Relaxed structures: Zr3TiO8

One point defect at a time was put into Zr3TiO8: Ti-on-Zr antisite (4-fold site); O interstitial; Ti interstitial. The perfect cell has 24 atoms. Its lattice was held, and the atoms relaxed.

A neutral Ti-on-Zr antisite (4-fold site) in Zr3TiO8 (I-42m), 24-atom cell, relaxed in PBEsol (VASP):
24
Lattice="3.5534 0 -5.1911 -3.5534 0 -5.1911 0 7.1068 0" pbc="T T T"
Ti 0 0 -10.37
O -0.288 1.616 -9.471
O 0.288 5.491 -9.471
Ti 1.768 1.823 -7.781
Ti -1.768 5.284 -7.781
O 0.173 1.609 -6.836
O -0.173 5.497 -6.836
O -1.716 3.278 -6.211
O 1.716 3.828 -6.211
O -1.921 0.31 -6.05
O 1.921 6.797 -6.05
Zr 0 0 -5.151
Zr 0 3.553 -5.21
O 0.322 1.831 -4.233
O -0.322 5.275 -4.233
O -1.949 3.384 -3.599
O 1.949 3.723 -3.599
O -1.561 0.211 -3.452
O 1.561 6.896 -3.452
Zr 1.758 1.742 -2.595
Zr -1.758 5.365 -2.595
O -0.187 1.979 -1.679
O 0.187 5.127 -1.679
Zr 0 3.553 -0.042

A neutral O interstitial in Zr3TiO8 (I-42m), 24-atom cell, relaxed in PBEsol (VASP):
25
Lattice="3.5534 0 -5.1911 -3.5534 0 -5.1911 0 7.1068 0" pbc="T T T"
O -0.239 1.748 -9.497
O 0.231 5.359 -9.311
Ti -1.719 5.319 -7.864
O 0.117 2.417 -7.146
O 0.767 1.171 -6.775
O -0.194 5.331 -6.767
O -1.634 0.45 -6.183
O -1.83 3.283 -6.214
O 1.859 3.841 -6.208
O 1.892 6.54 -6.037
Zr -0.02 3.628 -5.258
Zr -3.408 7.101 -5.253
Zr -3.536 3.602 -5.175
Zr 0.081 7.023 -5.146
O 0.159 1.813 -4.255
O -0.167 5.298 -4.126
O -1.675 0.106 -3.656
O -1.7 3.47 -3.693
O 1.798 3.717 -3.622
O 1.713 6.968 -3.535
Ti -1.556 1.806 -2.88
Zr 1.731 1.792 -2.681
Zr -1.721 5.323 -2.572
O -0.162 1.673 -1.72
O 0.331 5.388 -1.607
